Relaxed structures: PtSTe

In PtSTe, one Te atom in 8 (site 1 of 4) was replaced by P, Sb or Bi. All runs used one cell of 24 atoms, in which the atoms and the lattice relaxed.

PtSTe (Pm), relaxed in r2SCAN+D3(BJ):
{"group": "Pm", "cell": {"a": 6.555, "b": 3.786, "c": 10.567, "beta": 90.73}, "sites": [["Pt", "1a", 0.0038, 0, 0.5204], ["Pt", "1a", 0.0138, 0, 0.9822], ["Pt", "1b", 0.4904, 0.5, 0.5196], ["Pt", "1b", 0.4937, 0.5, 0.9752], ["S", "1a", 0.3248, 0, 0.4176], ["S", "1a", 0.33, 0, 0.8667], ["S", "1a", 0.6672, 0, 0.6206], ["S", "1b", 0.1612, 0.5, 0.6378], ["Te", "1a", 0.6701, 0, 0.1061], ["Te", "1b", 0.1744, 0.5, 0.1305], ["Te", "1b", 0.8309, 0.5, 0.3826], ["Te", "1b", 0.8398, 0.5, 0.8407]]}

PtSTe (Pm), relaxed in rVV10:
{"group": "Pm", "cell": {"a": 6.696, "b": 3.87, "c": 10.622, "beta": 90.97}, "sites": [["Pt", "1a", 0.0042, 0, 0.5176], ["Pt", "1a", 0.0141, 0, 0.9854], ["Pt", "1b", 0.49, 0.5, 0.5168], ["Pt", "1b", 0.4933, 0.5, 0.9772], ["S", "1a", 0.3238, 0, 0.4135], ["S", "1a", 0.3286, 0, 0.8678], ["S", "1a", 0.6681, 0, 0.6193], ["S", "1b", 0.1613, 0.5, 0.6371], ["Te", "1a", 0.6704, 0, 0.11], ["Te", "1b", 0.1757, 0.5, 0.1359], ["Te", "1b", 0.8306, 0.5, 0.3782], ["Te", "1b", 0.8399, 0.5, 0.8411]]}

PtSTe (Pm), relaxed in HSE06+D3(BJ):
{"group": "Pm", "cell": {"a": 6.521, "b": 3.771, "c": 9.749, "beta": 90.73}, "sites": [["Pt", "1a", 0.0059, 0, 0.5162], ["Pt", "1a", 0.0131, 0, 0.9888], ["Pt", "1b", 0.4908, 0.5, 0.5146], ["Pt", "1b", 0.4915, 0.5, 0.9778], ["S", "1a", 0.3265, 0, 0.4063], ["S", "1a", 0.3277, 0, 0.8635], ["S", "1a", 0.6678, 0, 0.6217], ["S", "1b", 0.1632, 0.5, 0.6402], ["Te", "1a", 0.6665, 0, 0.1169], ["Te", "1b", 0.1751, 0.5, 0.1443], ["Te", "1b", 0.8322, 0.5, 0.3715], ["Te", "1b", 0.8397, 0.5, 0.8382]]}

P substituting for Te (site 1 of 4) in PtSTe (Pm), 1 in 8, relaxed in r2SCAN+D3(BJ):
24
Lattice="-6.5477 3.778 -0.0107 6.5477 3.778 0.0107 -0.0086 3.778 -10.0945" pbc="T T T"
Te -2.191 7.586 -8.855
Te 4.356 7.526 -8.844
Te 1.112 5.667 -8.66
Te 1.051 9.445 -8.597
Te -1.083 5.667 -6.361
P 5.483 5.667 -6.1
S 2.152 3.763 -6.048
S 2.152 7.571 -6.048
Pt 0.004 3.714 -4.974
Pt -3.333 5.667 -4.963
Pt 3.279 5.667 -4.995
Pt 0.004 7.62 -4.974
S -2.182 3.752 -3.918
S -2.182 7.582 -3.918
S -5.515 5.667 -3.727
S 1.054 5.667 -3.749
Te -1.068 1.889 -1.567
Te -1.024 5.667 -1.602
S -4.375 3.76 -1.301
S 2.173 3.796 -1.291
Pt -3.316 5.667 -0.183
Pt -6.474 3.774 -0.097
Pt 0.074 3.782 -0.086
Pt 3.214 5.667 -0.097

P substituting for Te (site 1 of 4) in PtSTe (Pm), 1 in 8, relaxed in rVV10:
24
Lattice="-6.6706 3.8514 -0.0019 6.6706 3.8514 0.0019 0.0053 3.8514 -10.3533" pbc="T T T"
Te -2.217 7.735 -9.093
Te 4.453 7.671 -9.091
Te 1.152 5.777 -8.887
Te 1.093 9.628 -8.826
Te -1.097 5.777 -6.509
S 2.194 3.835 -6.196
P 5.59 5.777 -6.243
S 2.194 7.719 -6.196
Pt 0.009 3.783 -5.092
Pt -3.392 5.777 -5.075
Pt 3.347 5.777 -5.118
Pt 0.009 7.771 -5.092
S -2.217 3.824 -4.005
S -2.217 7.73 -4.005
S -5.612 5.777 -3.809
S 1.078 5.777 -3.837
Te -1.037 5.777 -1.652
Te -1.085 1.926 -1.613
S -4.459 3.834 -1.339
S 2.212 3.869 -1.337
Pt -3.38 5.777 -0.199
Pt -6.59 3.847 -0.1
Pt 0.08 3.856 -0.099
Pt 3.275 5.777 -0.119

P substituting for Te (site 1 of 4) in PtSTe (Pm), 1 in 8, relaxed in HSE06+D3(BJ):
24
Lattice="-6.4869 3.7492 0.0036 6.4869 3.7492 -0.0036 0.0127 3.7492 -9.5282" pbc="T T T"
Te -2.157 7.537 -8.285
Te 4.33 7.46 -8.289
Te 1.135 5.624 -8.115
Te 1.057 9.373 -8.035
Te -1.065 5.624 -6.031
S 2.149 3.736 -5.781
P 5.445 5.624 -5.847
S 2.149 7.511 -5.781
Pt 0.024 3.687 -4.7
Pt -3.296 5.624 -4.685
Pt 3.258 5.624 -4.744
Pt 0.024 7.56 -4.7
S -2.15 3.72 -3.664
S -2.15 7.528 -3.664
S -5.436 5.624 -3.472
S 1.075 5.624 -3.519
Te -1.07 1.875 -1.506
Te -1.024 5.624 -1.548
S -4.34 3.727 -1.264
S 2.147 3.771 -1.268
Pt -3.294 5.624 -0.171
Pt -6.415 3.744 -0.061
Pt 0.072 3.755 -0.064
Pt 3.174 5.624 -0.085

Sb substituting for Te (site 1 of 4) in PtSTe (Pm), 1 in 8, relaxed in r2SCAN+D3(BJ):
24
Lattice="-6.5929 3.7977 -0.0032 6.5929 3.7977 0.0032 0.0019 3.7977 -10.2566" pbc="T T T"
Te -2.19 7.609 -9.093
Te 4.403 7.582 -9.089
Te 1.13 5.697 -8.829
Te 1.116 9.494 -8.826
Te -1.08 5.697 -6.398
Sb 5.496 5.697 -6.428
S 2.15 3.809 -6.035
S 2.15 7.585 -6.035
Pt 0.025 3.789 -4.983
Pt -3.359 5.697 -4.988
Pt 3.235 5.697 -4.985
Pt 0.025 7.604 -4.983
S -2.198 3.774 -3.965
S -2.198 7.619 -3.965
S -5.578 5.697 -3.775
S 1.022 5.697 -3.637
Te -1.038 1.899 -1.61
Te -0.997 5.697 -1.628
S -4.4 3.801 -1.337
S 2.193 3.795 -1.333
Pt -3.335 5.697 -0.209
Pt 3.255 5.697 -0.193
Pt -6.498 3.799 -0.124
Pt 0.095 3.796 -0.121

Sb substituting for Te (site 1 of 4) in PtSTe (Pm), 1 in 8, relaxed in rVV10:
24
Lattice="-6.7177 3.8727 0.0127 6.7177 3.8727 -0.0127 0.0269 3.8727 -10.5068" pbc="T T T"
Te 4.513 7.732 -9.333
Te -2.204 7.759 -9.32
Te 1.181 5.809 -9.045
Te 1.17 9.682 -9.045
Sb 5.611 5.809 -6.591
Te -1.089 5.809 -6.545
S 2.197 3.885 -6.18
S 2.197 7.733 -6.18
Pt 0.038 3.862 -5.096
Pt -3.412 5.809 -5.095
Pt 3.307 5.809 -5.108
Pt 0.038 7.756 -5.096
S -2.226 3.848 -4.049
S -2.226 7.77 -4.049
S -5.672 5.809 -3.847
S 1.049 5.809 -3.718
Te -1.056 1.936 -1.654
Te -1.01 5.809 -1.672
S -4.486 3.875 -1.367
S 2.231 3.87 -1.379
Pt -3.401 5.809 -0.221
Pt 3.317 5.809 -0.217
Pt -6.617 3.874 -0.118
Pt 0.101 3.871 -0.13

Sb substituting for Te (site 1 of 4) in PtSTe (Pm), 1 in 8, relaxed in HSE06+D3(BJ):
24
Lattice="-6.5307 3.7727 0.0204 6.5307 3.7727 -0.0204 0.0383 3.7727 -9.6821" pbc="T T T"
Te 4.39 7.53 -8.531
Te -2.141 7.561 -8.51
Te 1.169 5.659 -8.262
Te 1.149 9.432 -8.26
Te -1.055 5.659 -6.088
Sb 5.461 5.659 -6.138
S 2.153 3.78 -5.781
S 2.153 7.538 -5.781
Pt 0.055 3.768 -4.708
Pt -3.312 5.659 -4.718
Pt 3.218 5.659 -4.739
Pt 0.055 7.55 -4.708
S -2.16 3.753 -3.707
S -2.16 7.565 -3.707
S -5.484 5.659 -3.511
S 1.06 5.659 -3.422
Te -1.006 5.659 -1.56
Te -1.039 1.886 -1.546
S -4.368 3.774 -1.287
S 2.163 3.772 -1.307
Pt -3.314 5.659 -0.183
Pt 3.214 5.659 -0.188
Pt -6.438 3.775 -0.07
Pt 0.092 3.771 -0.09

Bi substituting for Te (site 1 of 4) in PtSTe (Pm), 1 in 8, relaxed in r2SCAN+D3(BJ):
24
Lattice="-6.5921 3.7897 -0.0078 6.5921 3.7897 0.0078 -0.0073 3.7897 -10.5008" pbc="T T T"
Te -2.189 7.59 -9.398
Te 4.403 7.568 -9.39
Te 1.119 5.685 -9.098
Te 1.117 9.474 -9.115
Bi 5.476 5.685 -6.611
Te -1.089 5.685 -6.477
S 2.137 3.812 -6.084
S 2.137 7.557 -6.084
Pt -3.366 5.685 -5.051
Pt 0.018 3.792 -5.039
Pt 3.211 5.685 -5.021
Pt 0.018 7.577 -5.039
S -2.205 3.764 -4.036
S -2.205 7.605 -4.036
S -5.598 5.685 -3.852
S 0.98 5.685 -3.642
Te -1.026 1.895 -1.671
Te -0.968 5.685 -1.687
S -4.39 3.796 -1.401
S 2.202 3.784 -1.393
Pt -3.334 5.685 -0.269
Pt 3.262 5.685 -0.254
Pt -6.483 3.795 -0.187
Pt 0.109 3.785 -0.18

Bi substituting for Te (site 1 of 4) in PtSTe (Pm), 1 in 8, relaxed in rVV10:
24
Lattice="-6.7269 3.8686 0.0111 6.7269 3.8686 -0.0111 0.0228 3.8686 -10.6496" pbc="T T T"
Te -2.2 7.75 -9.507
Te 4.527 7.725 -9.518
Te 1.178 5.803 -9.191
Te 1.179 9.672 -9.211
Bi 5.603 5.803 -6.75
Te -1.095 5.803 -6.596
S 2.185 3.893 -6.197
S 2.185 7.713 -6.197
Pt 0.031 3.871 -5.125
Pt -3.424 5.803 -5.13
Pt 3.289 5.803 -5.12
Pt 0.031 7.735 -5.125
S -2.237 3.842 -4.095
S -2.237 7.764 -4.095
S -5.707 5.803 -3.892
S 1.004 5.803 -3.695
Te -1.039 1.934 -1.691
Te -0.976 5.803 -1.709
S -4.481 3.875 -1.401
S 2.245 3.862 -1.412
Pt -3.403 5.803 -0.257
Pt 3.332 5.803 -0.258
Pt -6.609 3.874 -0.152
Pt 0.118 3.863 -0.163

Bi substituting for Te (site 1 of 4) in PtSTe (Pm), 1 in 8, relaxed in HSE06+D3(BJ):
24
Lattice="-6.5334 3.769 0.021 6.5334 3.769 -0.021 0.0379 3.769 -9.843" pbc="T T T"
Te -2.14 7.544 -8.725
Te 4.393 7.532 -8.746
Te 1.172 9.422 -8.451
Te 1.171 5.653 -8.423
Bi 5.447 5.653 -6.28
Te -1.053 5.653 -6.154
S 2.143 3.787 -5.803
S 2.143 7.52 -5.803
Pt -3.317 5.653 -4.758
Pt 0.052 3.778 -4.74
Pt 3.196 5.653 -4.75
Pt 0.052 7.529 -4.74
S -2.166 3.752 -3.753
S -2.166 7.555 -3.753
S -5.506 5.653 -3.558
S 1.026 5.653 -3.407
Te -1.019 1.884 -1.589
Te -0.973 5.653 -1.594
S 2.169 3.762 -1.353
S -4.365 3.776 -1.332
Pt -3.315 5.653 -0.226
Pt 3.221 5.653 -0.246
Pt -6.425 3.776 -0.102
Pt 0.108 3.762 -0.123
